Relaxed structures: AuCu5Sn5Bi

One point defect at a time was put into AuCu5Sn5Bi: Cu vacancy (site 3 of 5); Au interstitial. The perfect cell has 24 atoms. Its lattice was held, and the atoms relaxed.

A neutral Cu vacancy (site 3 of 5) in AuCu5Sn5Bi (P1), 24-atom cell, relaxed in r2SCAN:
23
Lattice="0.0012 4.2133 5.1364 -0.0012 4.2133 -5.1364 -10.9952 -2.1067 -0.0026" pbc="T T T"
Sn -2.454 4.214 -3.859
Sn -6.112 2.133 -3.716
Cu -10.944 2.118 -2.623
Cu -3.72 2.127 -2.564
Sn -8.58 2.132 -1.387
Bi -1.204 2.108 -1.289
Sn -4.804 4.214 -1.252
Bi -1.248 6.319 -1.285
Au -7.285 4.215 -0.099
Cu -10.986 2.11 0.008
Cu -3.692 2.098 0.035
Cu -10.958 6.313 0.001
Cu -3.709 6.333 0.041
Au -7.326 -0.003 0.067
Sn -9.789 0.001 1.259
Sn -9.785 4.201 1.264
Sn -2.5 4.212 1.277
Sn -6.112 2.078 1.412
Cu -10.952 2.089 2.517
Cu -3.73 2.092 2.571
Cu -7.324 4.216 2.565
Sn -8.571 2.086 3.735
Sn -4.819 4.222 3.854

A neutral Cu vacancy (site 3 of 5) in AuCu5Sn5Bi (P1), 24-atom cell, relaxed in PBEsol:
23
Lattice="0.0019 4.1904 5.0995 -0.0019 4.1905 -5.0996 -10.9342 -2.0953 -0.004" pbc="T T T"
Sn -2.434 4.19 -3.831
Sn -6.079 2.128 -3.688
Cu -10.891 2.103 -2.6
Cu -3.694 2.11 -2.547
Sn -8.533 2.125 -1.382
Bi -1.205 2.096 -1.278
Sn -4.78 4.191 -1.258
Bi -1.243 6.286 -1.275
Au -7.241 4.192 -0.099
Cu -10.92 2.098 0.006
Cu -3.677 2.087 0.032
Cu -10.893 6.28 -0.001
Cu -3.693 6.296 0.038
Au -7.292 -0.003 0.064
Sn -9.736 0 1.262
Sn -9.731 4.181 1.256
Sn -2.472 4.189 1.268
Sn -6.077 2.061 1.401
Cu -10.896 2.081 2.502
Cu -7.284 4.193 2.544
Cu -3.701 2.085 2.55
Sn -8.523 2.07 3.705
Sn -4.797 4.197 3.825

A neutral Au interstitial in AuCu5Sn5Bi (P1), 24-atom cell, relaxed in r2SCAN:
25
Lattice="0.0012 4.2133 5.1364 -0.0012 4.2133 -5.1364 -10.9952 -2.1067 -0.0026" pbc="T T T"
Cu -10.979 2.128 -5.112
Sn -2.464 4.223 -3.862
Cu -3.631 2.101 -2.584
Cu -0.074 4.211 -2.629
Cu -7.384 4.214 -2.545
Au -6.073 2.108 -1.376
Sn -8.836 2.102 -1.323
Bi -1.242 2.109 -1.257
Sn -4.609 4.365 -1.287
Bi -1.186 6.336 -1.268
Au -7.388 -0.035 0.026
Cu -3.704 2.105 0.02
Au -7.407 4.234 0.028
Cu -0.037 4.205 0.082
Cu -3.553 6.317 0.077
Sn -5.979 6.307 1.042
Sn -9.839 -0.003 1.33
Sn -9.86 4.226 1.324
Sn -2.456 4.197 1.293
Sn -6.095 2.105 1.57
Cu -3.607 2.109 2.482
Cu -7.391 4.214 2.592
Cu -0.013 4.228 2.556
Sn -8.667 2.106 3.761
Sn -4.615 4.057 3.856

A neutral Au interstitial in AuCu5Sn5Bi (P1), 24-atom cell, relaxed in PBEsol:
25
Lattice="0.0019 4.1904 5.0995 -0.0019 4.1905 -5.0996 -10.9342 -2.0953 -0.004" pbc="T T T"
Sn -2.444 4.199 -3.838
Cu -3.626 2.091 -2.566
Cu -0.082 4.186 -2.608
Cu -7.335 4.174 -2.534
Sn -8.795 2.088 -1.319
Au -6.042 2.097 -1.347
Sn -4.585 4.345 -1.281
Bi -1.175 6.302 -1.258
Bi -1.246 2.096 -1.247
Cu -10.913 -2.073 0.019
Au -7.348 -0.028 0.02
Cu -3.693 2.095 0.023
Au -7.367 4.204 0.022
Cu -0.041 4.181 0.078
Cu -3.53 6.282 0.074
Sn -5.949 6.273 1.039
Sn -9.789 -0.002 1.317
Sn -9.806 4.203 1.313
Sn -2.435 4.177 1.286
Sn -6.057 2.092 1.565
Cu -3.571 2.096 2.468
Cu -0.012 4.209 2.541
Cu -7.335 4.206 2.566
Sn -8.613 2.095 3.729
Sn -4.59 4.033 3.825
